Relaxed structures: TiSi4C5

In TiSi4C5, every Ti atom was replaced by Zr or Nb. Each began in the structure of TiSi4C5, and the atoms and the lattice relaxed within its symmetry.

TiSi4C5 (I-4), relaxed in WC (GPAW):
{"group": "I-4", "cell": {"a": 6.999, "c": 4.448}, "sites": [["C", "2c", 0, 0.5, 0.25], ["C", "8g", 0.1056, 0.2096, 0.7341], ["Si", "8g", 0.0998, 0.6977, 0.5001], ["Ti", "2a", 0, 0, 0]]}

TiSi4C5 (I-4), relaxed in vdW-DF3-opt1 (Quantum ESPRESSO):
{"group": "I-4", "cell": {"a": 7.013, "c": 4.456}, "sites": [["C", "2c", 0, 0.5, 0.25], ["C", "8g", 0.1054, 0.2094, 0.7343], ["Si", "8g", 0.0998, 0.6978, 0.5001], ["Ti", "2a", 0, 0, 0]]}

TiSi4C5 (I-4), relaxed in HSEsol (our DFT code):
{"group": "I-4", "cell": {"a": 6.956, "c": 4.419}, "sites": [["C", "2c", 0, 0.5, 0.25], ["C", "8g", 0.1056, 0.2094, 0.7343], ["Si", "8g", 0.0996, 0.6976, 0.5003], ["Ti", "2a", 0, 0, 0]]}

ZrSi4C5 (I-4), relaxed in r2SCAN (our DFT code):
{"group": "I-4", "cell": {"a": 7.082, "c": 4.545}, "sites": [["C", "2c", 0, 0.5, 0.25], ["C", "8g", 0.1124, 0.2191, 0.7164], ["Si", "8g", 0.099, 0.6948, 0.5034], ["Zr", "2a", 0, 0, 0]]}

ZrSi4C5 (I-4), relaxed in WC (GPAW):
{"group": "I-4", "cell": {"a": 7.079, "c": 4.542}, "sites": [["C", "2c", 0, 0.5, 0.25], ["C", "8g", 0.1118, 0.2183, 0.7179], ["Si", "8g", 0.0992, 0.6949, 0.5027], ["Zr", "2a", 0, 0, 0]]}

ZrSi4C5 (I-4), relaxed in vdW-DF3-opt1 (Quantum ESPRESSO):
{"group": "I-4", "cell": {"a": 7.099, "c": 4.554}, "sites": [["C", "2c", 0, 0.5, 0.25], ["C", "8g", 0.1119, 0.2185, 0.7175], ["Si", "8g", 0.0992, 0.6949, 0.5027], ["Zr", "2a", 0, 0, 0]]}

ZrSi4C5 (I-4), relaxed in HSE06 (our DFT code):
{"group": "I-4", "cell": {"a": 7.071, "c": 4.534}, "sites": [["C", "2c", 0, 0.5, 0.25], ["C", "8g", 0.1123, 0.2187, 0.717], ["Si", "8g", 0.0989, 0.6947, 0.5033], ["Zr", "2a", 0, 0, 0]]}

ZrSi4C5 (I-4), relaxed in HSEsol (our DFT code):
{"group": "I-4", "cell": {"a": 7.043, "c": 4.517}, "sites": [["C", "2c", 0, 0.5, 0.25], ["C", "8g", 0.1122, 0.2187, 0.7171], ["Si", "8g", 0.0989, 0.6947, 0.5032], ["Zr", "2a", 0, 0, 0]]}

NbSi4C5 (I-4), relaxed in PBEsol (our DFT code):
{"group": "I-4", "cell": {"a": 7.021, "c": 4.492}, "sites": [["C", "2c", 0, 0.5, 0.25], ["C", "8g", 0.108, 0.2126, 0.7278], ["Nb", "2a", 0, 0, 0], ["Si", "8g", 0.0996, 0.696, 0.5002]]}

NbSi4C5 (I-4), relaxed in WC (GPAW):
{"group": "I-4", "cell": {"a": 7.032, "c": 4.498}, "sites": [["C", "2c", 0, 0.5, 0.25], ["C", "8g", 0.1076, 0.2121, 0.7285], ["Nb", "2a", 0, 0, 0], ["Si", "8g", 0.0996, 0.6961, 0.5002]]}

NbSi4C5 (I-4), relaxed in vdW-DF3-opt1 (Quantum ESPRESSO):
{"group": "I-4", "cell": {"a": 7.051, "c": 4.51}, "sites": [["C", "2c", 0, 0.5, 0.25], ["C", "8g", 0.1079, 0.2125, 0.7278], ["Nb", "2a", 0, 0, 0], ["Si", "8g", 0.0997, 0.6961, 0.5002]]}

NbSi4C5 (I-4), relaxed in HSE06 (our DFT code):
{"group": "I-4", "cell": {"a": 7.018, "c": 4.484}, "sites": [["C", "2c", 0, 0.5, 0.25], ["C", "8g", 0.108, 0.2125, 0.7283], ["Nb", "2a", 0, 0, 0], ["Si", "8g", 0.0993, 0.6961, 0.5002]]}

ZrSi4C5 (I-4), held on the lattice of TiSi4C5, relaxed in r2SCAN (our DFT code):
{"group": "I-4", "cell": {"a": 6.996, "c": 4.445}, "sites": [["C", "2c", 0, 0.5, 0.25], ["C", "8g", 0.1129, 0.2196, 0.7156], ["Si", "8g", 0.099, 0.6945, 0.503], ["Zr", "2a", 0, 0, 0]]}

ZrSi4C5 (I-4), held on the lattice of TiSi4C5, relaxed in PBEsol (our DFT code):
{"group": "I-4", "cell": {"a": 6.987, "c": 4.441}, "sites": [["C", "2c", 0, 0.5, 0.25], ["C", "8g", 0.1125, 0.2193, 0.7163], ["Si", "8g", 0.0991, 0.6945, 0.5024], ["Zr", "2a", 0, 0, 0]]}

ZrSi4C5 (I-4), held on the lattice of TiSi4C5, relaxed in WC (GPAW):
{"group": "I-4", "cell": {"a": 6.999, "c": 4.448}, "sites": [["C", "2c", 0, 0.5, 0.25], ["C", "8g", 0.1122, 0.2188, 0.7171], ["Si", "8g", 0.0992, 0.6946, 0.5023], ["Zr", "2a", 0, 0, 0]]}

ZrSi4C5 (I-4), held on the lattice of TiSi4C5, relaxed in vdW-DF3-opt1 (Quantum ESPRESSO):
{"group": "I-4", "cell": {"a": 7.013, "c": 4.456}, "sites": [["C", "2c", 0, 0.5, 0.25], ["C", "8g", 0.1124, 0.2191, 0.7166], ["Si", "8g", 0.0992, 0.6946, 0.5024], ["Zr", "2a", 0, 0, 0]]}

ZrSi4C5 (I-4), held on the lattice of TiSi4C5, relaxed in HSE06 (our DFT code):
{"group": "I-4", "cell": {"a": 6.984, "c": 4.436}, "sites": [["C", "2c", 0, 0.5, 0.25], ["C", "8g", 0.1127, 0.2192, 0.7161], ["Si", "8g", 0.0989, 0.6944, 0.503], ["Zr", "2a", 0, 0, 0]]}
